Crystal record: CaZnGa2 (Cmcm)

The starting structure is a calculated one from the Alexandria database (agm002261121).

We optimised the atoms and lattice with plane-wave r2SCAN, keeping the symmetry. For comparison we relaxed it with PBEsol and the machine-learned potential SevenNet-0.

Computing times, on virtual CPUs of a shared AMD EPYC server
Method | k-points | One run
r2SCAN | 10×10×6 | 1.7 min on 1 CPU
PBEsol | 10×10×6 | 74 s on 1 CPU
r2SCAN+rVV10 | 10×10×6 | 63 s on 1 CPU
HSE06 | 8×8×5 | 2.2 min on 8 CPUs
SevenNet-0 | n/a | under 1 s on 1 CPU
One run is the wall time to compute the 8-atom cell from scratch, at fixed geometry with those k-points, plus any analysis of its bands, orbitals and charges, which differs between methods.

The resistivity is only the part that phonons cause in a perfect, ordered crystal, by the Boltzmann equation with harmonic phonons and no thermal expansion. In tests, half of 74 compounds measured 1.1 to 2 times r2SCAN's value, or 1.2 to 2.1 times PBEsol's, in part from their defects. A quarter measured more, carbides often several times as much, and a few about a third less than was computed. The mean over directions is the inverse of the mean conductivity, and is near a polycrystal's value. The density of states is a broadened average over interpolated bands, and can be 20% or more from the value at the Fermi level itself.

The crystal is orthorhombic, Cmcm (No. 63), with a = 4.430 Å, b = 10.453 Å, c = 6.648 Å. Its sites are Ca 4c (0, 0.0884, 3/4); Zn 4c (0, 0.2060, 1/4); Ga 8f (0, 0.6231, 0.055).

At 0 K, r2SCAN finds no imaginary vibration in a supercell of 144 atoms.

Property | r2SCAN | PBEsol | SevenNet-0
Formation energy (eV/atom) | −0.407 | −0.394 | −0.404
Volume per atom (Å³) | 19.24 | 18.80 | 19.82
Resistivity from phonons at 300 K (mean over directions), in μΩ cm | 28.9 | 25.7 | n/a
Bulk modulus (GPa) | n/a | 58 | 50
Density of states at E_F (states/eV per atom) | 0.33 | 0.36 | n/a
Shear modulus (GPa) | n/a | 30 | 11
Debye temperature from elasticity (K) | n/a | 293 | 186
Highest phonon at Γ (cm⁻¹) | n/a | 219 | 175

It has no band gap in r2SCAN. It has none in HSE06 either.